Relaxed structures: MgCdHg2Se4

In MgCdHg2Se4, every Se atom was replaced by S or Te. Each began in the structure of MgCdHg2Se4, and the atoms and the lattice relaxed within its symmetry.

MgCdHg2Se4 (Pmm2), relaxed in r2SCAN+D3(BJ) (VASP):
{"group": "Pmm2", "cell": {"a": 4.32, "b": 8.627, "c": 6.029}, "sites": [["Cd", "1b", 0, 0.5, 0.9982], ["Hg", "2h", 0.5, 0.2453, 0.5002], ["Mg", "1a", 0, 0, 0.0021], ["Se", "1c", 0.5, 0, 0.2302], ["Se", "1d", 0.5, 0.5, 0.2507], ["Se", "2g", 0, 0.2432, 0.7591]]}

MgCdHg2Se4 (Pmm2), relaxed in SCAN+rVV10 (VASP):
{"group": "Pmm2", "cell": {"a": 4.317, "b": 8.627, "c": 5.993}, "sites": [["Cd", "1b", 0, 0.5, 0.9943], ["Hg", "2h", 0.5, 0.2479, 0.5002], ["Mg", "1a", 0, 0, 0.0051], ["Se", "1c", 0.5, 0, 0.2345], ["Se", "1d", 0.5, 0.5, 0.2494], ["Se", "2g", 0, 0.2427, 0.7581]]}

MgCdHg2S4 (Pmm2), relaxed in PBEsol (VASP):
{"group": "Pmm2", "cell": {"a": 4.133, "b": 8.248, "c": 5.757}, "sites": [["Cd", "1b", 0, 0.5, 0.9988], ["Hg", "2h", 0.5, 0.2453, 0.5003], ["Mg", "1a", 0, 0, 0.0017], ["S", "1c", 0.5, 0, 0.2308], ["S", "1d", 0.5, 0.5, 0.2507], ["S", "2g", 0, 0.2438, 0.7587]]}

MgCdHg2S4 (Pmm2), relaxed in r2SCAN+D3(BJ) (VASP):
{"group": "Pmm2", "cell": {"a": 4.134, "b": 8.262, "c": 5.767}, "sites": [["Cd", "1b", 0, 0.5, 0.9979], ["Hg", "2h", 0.5, 0.2443, 0.5001], ["Mg", "1a", 0, 0, 0.0019], ["S", "1c", 0.5, 0, 0.2269], ["S", "1d", 0.5, 0.5, 0.2516], ["S", "2g", 0, 0.2419, 0.7607]]}

MgCdHg2S4 (Pmm2), relaxed in SCAN+rVV10 (VASP):
{"group": "Pmm2", "cell": {"a": 4.129, "b": 8.243, "c": 5.762}, "sites": [["Cd", "1b", 0, 0.5, 0.9991], ["Hg", "2h", 0.5, 0.2441, 0.5004], ["Mg", "1a", 0, 0, 0.001], ["S", "1c", 0.5, 0, 0.2265], ["S", "1d", 0.5, 0.5, 0.2535], ["S", "2g", 0, 0.2424, 0.7595]]}

MgCdHg2S4 (Pmm2), relaxed in HSE06 (VASP):
{"group": "Pmm2", "cell": {"a": 4.153, "b": 8.296, "c": 5.811}, "sites": [["Cd", "1b", 0, 0.5, 0.9989], ["Hg", "2h", 0.5, 0.2445, 0.5001], ["Mg", "1a", 0, 0, 0.0011], ["S", "1c", 0.5, 0, 0.2292], ["S", "1d", 0.5, 0.5, 0.2524], ["S", "2g", 0, 0.2424, 0.759]]}

MgCdHg2Te4 (Pmm2), relaxed in PBEsol (VASP):
{"group": "Pmm2", "cell": {"a": 4.605, "b": 9.2, "c": 6.456}, "sites": [["Cd", "1b", 0, 0.5, 0.9988], ["Hg", "2h", 0.5, 0.2493, 0.5001], ["Mg", "1a", 0, 0, 0.0017], ["Te", "1c", 0.5, 0, 0.2443], ["Te", "1d", 0.5, 0.5, 0.2492], ["Te", "2g", 0, 0.2481, 0.7528]]}

MgCdHg2Te4 (Pmm2), relaxed in r2SCAN+D3(BJ) (VASP):
{"group": "Pmm2", "cell": {"a": 4.614, "b": 9.217, "c": 6.464}, "sites": [["Cd", "1b", 0, 0.5, 0.9986], ["Hg", "2h", 0.5, 0.2482, 0.5002], ["Mg", "1a", 0, 0, 0.0019], ["Te", "1c", 0.5, 0, 0.2405], ["Te", "1d", 0.5, 0.5, 0.2502], ["Te", "2g", 0, 0.2464, 0.7543]]}

MgCdHg2Te4 (Pmm2), relaxed in SCAN+rVV10 (VASP):
{"group": "Pmm2", "cell": {"a": 4.602, "b": 9.186, "c": 6.405}, "sites": [["Cd", "1b", 0, 0.5, 0.9989], ["Hg", "2h", 0.5, 0.2489, 0.5002], ["Mg", "1a", 0, 0, 0.0019], ["Te", "1c", 0.5, 0, 0.2446], ["Te", "1d", 0.5, 0.5, 0.2524], ["Te", "2g", 0, 0.2473, 0.7509]]}

MgCdHg2Te4 (Pmm2), relaxed in HSE06 (VASP):
{"group": "Pmm2", "cell": {"a": 4.633, "b": 9.257, "c": 6.516}, "sites": [["Cd", "1b", 0, 0.5, 0.999], ["Hg", "2h", 0.5, 0.2482, 0.5001], ["Mg", "1a", 0, 0, 0.0014], ["Te", "1c", 0.5, 0, 0.2421], ["Te", "1d", 0.5, 0.5, 0.2512], ["Te", "2g", 0, 0.2467, 0.753]]}

MgCdHg2S4 (Pmm2), held on the lattice of MgCdHg2Se4, relaxed in r2SCAN (VASP):
{"group": "Pmm2", "cell": {"a": 4.341, "b": 8.672, "c": 6.068}, "sites": [["Cd", "1b", 0, 0.5, 0.9997], ["Hg", "2h", 0.5, 0.2456, 0.5002], ["Mg", "1a", 0, 0, 0.0003], ["S", "1c", 0.5, 0, 0.2305], ["S", "1d", 0.5, 0.5, 0.2496], ["S", "2g", 0, 0.2434, 0.7598]]}

MgCdHg2S4 (Pmm2), held on the lattice of MgCdHg2Se4, relaxed in PBEsol (VASP):
{"group": "Pmm2", "cell": {"a": 4.321, "b": 8.621, "c": 6.024}, "sites": [["Cd", "1b", 0, 0.5, 0.9996], ["Hg", "2h", 0.5, 0.2468, 0.5003], ["Mg", "1a", 0, 0, 0.0008], ["S", "1c", 0.5, 0, 0.2352], ["S", "1d", 0.5, 0.5, 0.2491], ["S", "2g", 0, 0.2453, 0.7574]]}

MgCdHg2S4 (Pmm2), held on the lattice of MgCdHg2Se4, relaxed in r2SCAN+D3(BJ) (VASP):
{"group": "Pmm2", "cell": {"a": 4.32, "b": 8.627, "c": 6.029}, "sites": [["Cd", "1b", 0, 0.5, 0.9996], ["Hg", "2h", 0.5, 0.2455, 0.5002], ["Mg", "1a", 0, 0, 0.0005], ["S", "1c", 0.5, 0, 0.2301], ["S", "1d", 0.5, 0.5, 0.2498], ["S", "2g", 0, 0.2433, 0.7598]]}

MgCdHg2S4 (Pmm2), held on the lattice of MgCdHg2Se4, relaxed in SCAN+rVV10 (VASP):
{"group": "Pmm2", "cell": {"a": 4.317, "b": 8.626, "c": 5.995}, "sites": [["Cd", "1b", 0, 0.5, 0.0013], ["Hg", "2h", 0.5, 0.245, 0.4999], ["Mg", "1a", 0, 0, 0.9996], ["S", "1c", 0.5, 0, 0.2306], ["S", "1d", 0.5, 0.5, 0.2508], ["S", "2g", 0, 0.2436, 0.7589]]}

MgCdHg2S4 (Pmm2), held on the lattice of MgCdHg2Se4, relaxed in HSE06 (VASP):
{"group": "Pmm2", "cell": {"a": 4.336, "b": 8.661, "c": 6.074}, "sites": [["Cd", "1b", 0, 0.5, 0.0004], ["Hg", "2h", 0.5, 0.2455, 0.5002], ["Mg", "1a", 0, 0, 0.9996], ["S", "1c", 0.5, 0, 0.2329], ["S", "1d", 0.5, 0.5, 0.2513], ["S", "2g", 0, 0.2436, 0.7577]]}
